Relaxed structures: Ba3SiI2

Films of Ba3SiI2 with (010) faces were cut to different thicknesses. Each has the bulk's composition, and bare surfaces. The in-plane lattice was held at the bulk's, and all atoms relaxed.

Ba3SiI2 (Fddd), relaxed in HSE06:
{"group": "Fddd", "origin": 2, "cell": {"a": 10.163, "b": 14.199, "c": 29.769}, "sites": [["Ba", "16e", 0.0815, 0.375, 0.875], ["Ba", "32h", 0.1082, 0.3546, 0.7167], ["I", "16g", 0.125, 0.125, 0.0474], ["I", "16g", 0.125, 0.125, 0.3712], ["Si", "16g", 0.125, 0.125, 0.5409]]}

The (010) surface of Ba3SiI2 (Fddd), 3.5 Å film, relaxed in HSE06:
12
Lattice="15.727 -0.0168 0 -3.2736 9.6216 0 0 0 13.4858" pbc="T T F"
Ba 2.819 0.604 6.746
Si 10.237 0.799 6.743
Ba 7.206 1.924 6.743
I -0.81 2.408 6.743
Ba 11.488 3.554 6.74
I 3.901 4.011 6.743
I 8.552 5.594 6.743
Ba 0.965 6.051 6.74
I 13.264 7.197 6.743
Ba 5.247 7.681 6.743
Si 2.216 8.806 6.743
Ba 9.635 9.001 6.746

The (010) surface of Ba3SiI2 (Fddd), 3.5 Å film, relaxed in PBEsol:
12
Lattice="15.4143 0.0001 0 -3.1984 9.4005 0 0 0 13.4858" pbc="T T F"
Ba 2.71 0.622 6.745
Si 10.057 0.8 6.743
Ba 7.054 1.919 6.743
I -0.764 2.362 6.743
Ba 11.288 3.541 6.741
I 3.87 3.939 6.743
I 8.346 5.462 6.743
Ba 0.928 5.86 6.741
I 12.98 7.038 6.743
Ba 5.162 7.482 6.743
Si 2.159 8.601 6.743
Ba 9.506 8.779 6.745

The (010) surface of Ba3SiI2 (Fddd), 3.5 Å film, relaxed in r2SCAN:
12
Lattice="15.7223 -0.0095 0 -3.2682 9.6056 0 0 0 13.4858" pbc="T T F"
Ba 2.799 0.615 6.746
Si 10.249 0.808 6.743
Ba 7.201 1.936 6.743
I -0.781 2.414 6.743
Ba 11.494 3.574 6.739
I 3.933 4.017 6.743
I 8.521 5.579 6.743
Ba 0.96 6.022 6.739
I 13.235 7.182 6.743
Ba 5.253 7.661 6.743
Si 2.205 8.788 6.743
Ba 9.655 8.981 6.746

The (010) surface of Ba3SiI2 (Fddd), 6.9 Å film, relaxed in HSE06:
24
Lattice="15.727 -0.0168 0 -3.2736 9.6216 0 0 0 16.9559" pbc="T T F"
I -0.777 2.57 6.541
I 13.231 7.034 6.541
Ba 11.531 3.596 6.711
I 3.97 4.098 6.717
I 8.484 5.507 6.717
Ba 0.923 6.009 6.711
Ba 7.198 1.936 6.762
Ba 5.255 7.668 6.762
Ba 2.653 0.656 6.918
Si 10.2 0.844 6.935
Si 2.253 8.76 6.935
Ba 9.8 8.949 6.918
Ba 10.516 0.647 10.038
Si 2.337 0.853 10.021
Si 10.117 8.752 10.021
Ba 1.937 8.958 10.038
Ba 15.062 1.928 10.194
Ba 3.667 3.604 10.245
I 11.833 4.09 10.239
I 0.62 5.515 10.239
Ba 8.786 6.001 10.245
Ba -2.608 7.677 10.194
I 7.086 2.562 10.415
I 5.367 7.043 10.415

The (010) surface of Ba3SiI2 (Fddd), 6.9 Å film, relaxed in PBEsol:
24
Lattice="15.4143 0.0001 0 -3.1984 9.4005 0 0 0 16.9559" pbc="T T F"
I -0.745 2.481 6.633
I 12.961 6.919 6.633
I 3.916 4.007 6.738
I 8.299 5.394 6.738
Ba 7.035 1.926 6.767
Ba 11.338 3.594 6.761
Ba 0.878 5.807 6.761
Ba 5.181 7.475 6.767
Ba 2.577 0.659 6.916
Ba 9.639 8.741 6.916
Si 10.001 0.868 6.982
Si 2.215 8.532 6.982
Ba 10.284 0.659 10.04
Si 2.294 0.868 9.974
Si 9.922 8.533 9.974
Ba 1.931 8.741 10.04
Ba 14.742 1.926 10.189
Ba 3.631 3.594 10.195
I 11.624 4.007 10.217
I 0.592 5.394 10.217
Ba 8.585 5.807 10.195
Ba -2.526 7.475 10.189
I 6.962 2.481 10.323
I 5.254 6.919 10.323

The (010) surface of Ba3SiI2 (Fddd), 6.9 Å film, relaxed in r2SCAN:
24
Lattice="15.7223 -0.0095 0 -3.2682 9.6056 0 0 0 16.9559" pbc="T T F"
I -0.762 2.553 6.564
I 13.216 7.043 6.564
Ba 7.187 1.948 6.743
Ba 11.535 3.612 6.697
I 3.985 4.09 6.727
I 8.469 5.506 6.727
Ba 0.919 5.984 6.697
Ba 5.267 7.648 6.743
Ba 2.637 0.665 6.918
Si 10.202 0.855 6.931
Si 2.253 8.741 6.931
Ba 9.817 8.931 6.918
Ba 10.498 0.66 10.038
Si 2.34 0.86 10.025
Si 10.114 8.736 10.025
Ba 1.956 8.936 10.038
Ba 15.048 1.943 10.213
I 11.847 4.085 10.229
I 0.608 5.511 10.229
Ba -2.594 7.653 10.213
Ba 3.674 3.617 10.259
Ba 8.78 5.979 10.259
I 7.099 2.548 10.392
I 5.355 7.048 10.392

The (010) surface of Ba3SiI2 (Fddd), 10.4 Å film, relaxed in HSE06:
36
Lattice="15.727 -0.0168 0 -3.2736 9.6216 0 0 0 20.4261" pbc="T T F"
Ba 7.21 1.932 6.62
I -0.762 2.548 6.562
Ba 11.522 3.57 6.642
I 3.953 4.108 6.625
I 8.5 5.497 6.625
Ba 0.931 6.035 6.642
I 13.216 7.057 6.562
Ba 5.244 7.673 6.62
Si 10.222 0.817 6.877
Si 2.231 8.788 6.877
Ba 2.664 0.709 7.015
Ba 9.79 8.896 7.015
Ba 10.441 0.648 10.028
Ba 2.013 8.956 10.028
Si 2.342 0.797 10.213
Ba -0.677 1.99 10.213
I 7.164 2.438 10.213
I 11.88 4.042 10.213
I 0.573 5.563 10.213
I 5.289 7.167 10.213
Ba -2.597 7.632 10.213
Si 10.112 8.808 10.213
Ba 3.784 3.751 10.398
Ba 8.67 5.854 10.398
Ba 2.543 1.063 13.411
Ba 9.91 8.542 13.411
Si 3.854 4.018 13.549
Si 8.599 5.587 13.549
I 10.089 0.828 13.801
Ba 6.892 2.866 13.806
Ba 11.309 4.198 13.784
Ba 1.145 5.407 13.784
Ba 5.561 6.739 13.806
I 2.365 8.777 13.801
I 14.778 2.467 13.865
I -2.324 7.138 13.865

The (010) surface of Ba3SiI2 (Fddd), 10.4 Å film, relaxed in PBEsol:
36
Lattice="15.4143 0.0001 0 -3.1984 9.4005 0 0 0 20.4261" pbc="T T F"
I -0.737 2.471 6.643
I 12.953 6.93 6.643
Ba 7.041 1.923 6.7
Ba 11.32 3.576 6.733
I 3.909 4.01 6.685
I 8.307 5.391 6.685
Ba 0.896 5.825 6.733
Ba 5.175 7.478 6.7
Si 10.02 0.846 6.978
Si 2.196 8.555 6.978
Ba 2.588 0.696 7.056
Ba 9.628 8.705 7.056
Ba 10.204 0.665 10.084
Ba 2.012 8.736 10.084
Si 2.295 0.781 10.213
Ba -0.676 1.988 10.213
I 7.015 2.387 10.213
I 11.646 3.962 10.213
I 0.57 5.438 10.213
I 5.201 7.014 10.213
Ba -2.522 7.413 10.213
Si 9.921 8.62 10.213
Ba 3.723 3.705 10.342
Ba 8.492 5.696 10.342
Ba 2.475 1.027 13.37
Si 3.759 3.96 13.448
Si 8.457 5.441 13.448
Ba 9.741 8.374 13.37
I 9.871 0.794 13.741
Ba 6.753 2.77 13.726
Ba 11.152 4.07 13.693
Ba 1.064 5.331 13.693
Ba 5.463 6.631 13.726
I 2.345 8.607 13.741
I 14.492 2.408 13.783
I -2.276 6.993 13.783

The (010) surface of Ba3SiI2 (Fddd), 10.4 Å film, relaxed in r2SCAN:
36
Lattice="15.7223 -0.0095 0 -3.2682 9.6056 0 0 0 20.4261" pbc="T T F"
Ba 7.196 1.944 6.619
I -0.752 2.537 6.57
Ba 11.524 3.594 6.641
I 3.975 4.098 6.638
I 8.479 5.499 6.638
Ba 0.93 6.002 6.641
I 13.206 7.06 6.57
Ba 5.258 7.653 6.619
Si 10.222 0.833 6.881
Si 2.232 8.763 6.881
Ba 2.65 0.709 7.009
Ba 9.804 8.887 7.009
Ba 10.43 0.661 10.035
Ba 2.024 8.935 10.035
Si 2.341 0.797 10.213
Ba -0.681 2.002 10.213
I 7.16 2.436 10.213
I 11.88 4.042 10.213
I 0.575 5.554 10.213
I 5.294 7.16 10.213
Ba -2.587 7.603 10.213
Si 10.113 8.8 10.213
Ba 3.785 3.759 10.391
Ba 8.669 5.837 10.391
Ba 2.532 1.054 13.417
Ba 9.922 8.542 13.417
Si 3.845 4.022 13.545
Si 8.609 5.574 13.545
I 10.073 0.813 13.788
Ba 6.888 2.848 13.807
Ba 11.325 4.18 13.785
Ba 1.129 5.416 13.785
Ba 5.566 6.748 13.807
I 2.381 8.783 13.788
I 14.771 2.459 13.857
I -2.317 7.137 13.857
